Relaxed structures: ZnO

Shear strain was applied to ZnO between [0001] and [11-20]. The strain is the decrease of the right angle between them, in hundredths of a radian. Only the atoms relaxed in the strained cells.

ZnO (P63mc), relaxed in r2SCAN-L (VASP):
{"group": "P6_3mc", "cell": {"a": 3.253, "c": 5.245}, "sites": [["O", "2b", "1/3", "2/3", 0.379], ["Zn", "2b", "1/3", "2/3", 0]]}

ZnO (P63mc), +1.5% shear strain between [0001] and [11-20], relaxed in r2SCAN (VASP):
{"group": "Cc", "cell": {"a": 3.239, "b": 5.609, "c": 5.231, "beta": 90.86}, "sites": [["O", "4a", 0.0014, 0.3333, 0.6213], ["Zn", "4a", 0.4986, 0.1666, 0.4997]]}

ZnO (P63mc), +1.5% shear strain between [0001] and [11-20], relaxed in PBEsol (VASP):
{"group": "Cc", "cell": {"a": 3.238, "b": 5.608, "c": 5.225, "beta": 90.86}, "sites": [["O", "4a", 0.0014, 0.3334, 0.621], ["Zn", "4a", 0.4986, 0.1667, 0.5]]}

ZnO (P63mc), +1.5% shear strain between [0001] and [11-20], relaxed in r2SCAN-L (VASP):
{"group": "Cc", "cell": {"a": 3.254, "b": 5.636, "c": 5.244, "beta": 90.86}, "sites": [["O", "4a", 0.0013, 0.3334, 0.6208], ["Zn", "4a", 0.4987, 0.1667, 0.5002]]}

ZnO (P63mc), +3% shear strain between [0001] and [11-20], relaxed in r2SCAN (VASP):
{"group": "Cc", "cell": {"a": 3.239, "b": 5.609, "c": 5.232, "beta": 91.72}, "sites": [["O", "4a", 0.0029, 0.3331, 0.6213], ["Zn", "4a", 0.4971, 0.1663, 0.4997]]}

ZnO (P63mc), +3% shear strain between [0001] and [11-20], relaxed in PBEsol (VASP):
{"group": "Cc", "cell": {"a": 3.238, "b": 5.608, "c": 5.226, "beta": 91.72}, "sites": [["O", "4a", 0.0028, 0.3334, 0.621], ["Zn", "4a", 0.4972, 0.1668, 0.5]]}

ZnO (P63mc), +3% shear strain between [0001] and [11-20], relaxed in r2SCAN-L (VASP):
{"group": "Cc", "cell": {"a": 3.254, "b": 5.636, "c": 5.244, "beta": 91.72}, "sites": [["O", "4a", 0.0027, 0.3334, 0.6208], ["Zn", "4a", 0.4973, 0.1666, 0.5002]]}

ZnO (P63mc), +4.5% shear strain between [0001] and [11-20], relaxed in r2SCAN (VASP):
{"group": "Cc", "cell": {"a": 3.239, "b": 5.609, "c": 5.232, "beta": 92.58}, "sites": [["O", "4a", 0.0043, 0.3331, 0.6213], ["Zn", "4a", 0.4957, 0.1663, 0.4997]]}

ZnO (P63mc), +4.5% shear strain between [0001] and [11-20], relaxed in PBEsol (VASP):
{"group": "Cc", "cell": {"a": 3.238, "b": 5.608, "c": 5.227, "beta": 92.58}, "sites": [["O", "4a", 0.0042, 0.3336, 0.6211], ["Zn", "4a", 0.4958, 0.1669, 0.4999]]}

ZnO (P63mc), +4.5% shear strain between [0001] and [11-20], relaxed in r2SCAN-L (VASP):
{"group": "Cc", "cell": {"a": 3.254, "b": 5.636, "c": 5.245, "beta": 92.58}, "sites": [["O", "4a", 0.0042, 0.3332, 0.6208], ["Zn", "4a", 0.4958, 0.1663, 0.5002]]}
